Relaxed structures: NbCo2Al

In NbCo2Al, every Nb atom was replaced by Ti, Ta or W. Each began in the structure of NbCo2Al, and the atoms and the lattice relaxed within its symmetry.

NbCo2Al (P4/mmm), relaxed in LDA (VASP):
{"group": "P4/mmm", "cell": {"a": 2.753, "c": 6.455}, "sites": [["Al", "1a", 0, 0, 0], ["Co", "2h", 0.5, 0.5, 0.2245], ["Nb", "1b", 0, 0, 0.5]]}

TiCo2Al (P4/mmm), spin-polarized, relaxed in PBE (our DFT code):
{"group": "P4/mmm", "cell": {"a": 2.951, "c": 5.754}, "sites": [["Al", "1a", 0, 0, 0], ["Co", "2h", 0.5, 0.5, 0.2507], ["Ti", "1b", 0, 0, 0.5]]}

TiCo2Al (P4/mmm), spin-polarized, relaxed in r2SCAN (our DFT code):
{"group": "P4/mmm", "cell": {"a": 2.926, "c": 5.776}, "sites": [["Al", "1a", 0, 0, 0], ["Co", "2h", 0.5, 0.5, 0.2509], ["Ti", "1b", 0, 0, 0.5]]}

WCo2Al (P4/mmm), relaxed in PBE (our DFT code):
{"group": "P4/mmm", "cell": {"a": 2.731, "c": 6.613}, "sites": [["Al", "1a", 0, 0, 0], ["Co", "2h", 0.5, 0.5, 0.2308], ["W", "1b", 0, 0, 0.5]]}

WCo2Al (P4/mmm), held on the lattice of NbCo2Al, relaxed in PBE (our DFT code):
{"group": "P4/mmm", "cell": {"a": 2.797, "c": 6.587}, "sites": [["Al", "1a", 0, 0, 0], ["Co", "2h", 0.5, 0.5, 0.2315], ["W", "1b", 0, 0, 0.5]]}

WCo2Al (P4/mmm), held on the lattice of NbCo2Al, relaxed in r2SCAN (our DFT code):
{"group": "P4/mmm", "cell": {"a": 2.773, "c": 6.542}, "sites": [["Al", "1a", 0, 0, 0], ["Co", "2h", 0.5, 0.5, 0.23], ["W", "1b", 0, 0, 0.5]]}
